Relaxed structures: CaGd2O4

In CaGd2O4, one O atom in 16 was replaced by N or P. All runs used one cell of 28 atoms, in which the atoms and the lattice relaxed.

CaGd2O4 (Fd-3m), spin-polarized, relaxed in PBEsol:
{"group": "Fd-3m", "origin": 2, "cell": {"a": 9.665}, "sites": [["Ca", "8b", 0.125, 0.125, 0.625], ["Gd", "16c", 0, 0, 0], ["O", "32e", 0.012, 0.012, 0.238]]}

N substituting for O in CaGd2O4 (Fd-3m), 1 in 16, spin-polarized, relaxed in PBEsol (doubtful):
28
Lattice="0 4.8334 -4.8334 0.0117 4.8425 4.8425 9.6652 0.0118 0.0118" pbc="T T T"
O 1.104 3.746 -3.73
Gd 8.464 3.64 -3.61
O 6.155 3.516 -3.496
Ca 2.42 2.421 -2.412
O 6.155 1.337 -1.317
O 8.353 3.521 -1.313
O 1.339 6.161 -1.317
Gd 8.464 1.224 -1.194
Gd 6.03 3.629 -1.205
Gd 3.623 6.048 -1.197
O 1.104 1.104 -1.087
O 3.742 3.749 -1.084
O 5.917 5.921 -1.081
Ca 4.838 0.006 0.006
Ca 0.005 4.852 0.019
O 8.574 1.1 1.1
O 5.917 3.753 1.088
O 3.754 5.937 1.103
Gd 1.21 1.211 1.211
Gd 3.623 3.637 1.214
Gd 6.059 6.051 1.217
O 3.519 1.335 1.335
O 1.339 3.517 1.327
O 8.351 6.179 1.345
Ca 7.22 2.399 2.399
O 3.505 3.526 3.526
Gd 1.212 3.635 3.635
N 8.6 3.764 3.764

P substituting for O in CaGd2O4 (Fd-3m), 1 in 16, spin-polarized, relaxed in PBEsol:
28
Lattice="0 4.8716 -4.8716 0.039 4.8757 4.8757 9.7907 0.039 0.039" pbc="T T T"
O 1.15 3.85 -3.704
O 6.29 3.621 -3.475
Gd 8.633 3.715 -3.495
Ca 2.481 2.47 -2.402
O 6.29 1.397 -1.25
O 1.42 6.271 -1.267
Gd 8.633 1.377 -1.157
O 8.456 3.63 -1.241
Gd 6.066 3.659 -1.213
Gd 3.68 6.09 -1.179
O 3.779 3.79 -1.082
O 1.15 1.167 -1.022
O 5.939 5.923 -1.048
Ca 9.787 4.996 0.124
O 8.716 1.073 1.073
O 5.939 3.823 1.051
Gd 3.68 3.692 1.218
O 3.876 6.024 1.152
Gd 6.216 6.098 1.227
Gd 1.199 1.324 1.324
O 3.627 1.372 1.372
O 1.42 3.605 1.399
O 8.503 6.311 1.439
Ca 6.869 2.013 2.013
O 3.656 3.547 3.547
P 8.502 3.484 3.484
Gd 1.438 3.765 3.765
Ca 5.001 4.829 4.829
